Trigonal BaGa3Au2 from first principles

This crystal was built from BaSn5 (P6/mmm) by replacing Sn by Ga, then replacing 40% of the Ga by Au in an ordered pattern.

r2SCAN: meta-GGA DFT (VASP), gave the structure
PET-OMAD-S: machine-learned potential, relaxed for itself

Computing times, on virtual CPUs of a shared server
Method | k-points | One run
r2SCAN (VASP) | 10×10×5 | not given
r2SCAN (GPAW) | 10×10×5 | 2.7 min on 6 CPUs
PET-OMAD-S | n/a | under 1 s on 1 CPU
One run is the wall time to compute the 6-atom cell from scratch, at fixed geometry with those k-points, plus any analysis of its bands, orbitals and charges, which differs between methods.

The density of states is a broadened average over interpolated bands, and can be 20% or more from the value at the Fermi level itself.

Formation energy (eV/atom): r2SCAN gives −0.451, PET-OMAD-S gives −0.450
Volume per atom (Å³): r2SCAN gives 22.41, PET-OMAD-S gives 21.71
Density of states within 0.4 eV of E_F (states/eV per atom): r2SCAN gives 0.42

It has no band gap in r2SCAN.

At 0 K, PET-OMAD-S finds almost no stiffness against one strain.

The crystal is trigonal (P-3m1). Its primitive cell in JSON:
{"lattice_angstrom": [[4.4505, 0.0, 0.0], [-2.2252, 3.8542, 0.0], [0.0, 0.0, 7.8394]], "species": ["Au", "Au", "Ga", "Ga", "Ga", "Ba"], "fractional": [[0.6667, 0.3333, 0.839], [0.3333, 0.6667, 0.161], [0.0, 0.0, 0.0], [0.6667, 0.3333, 0.212], [0.3333, 0.6667, 0.788], [0.0, 0.0, 0.5]]}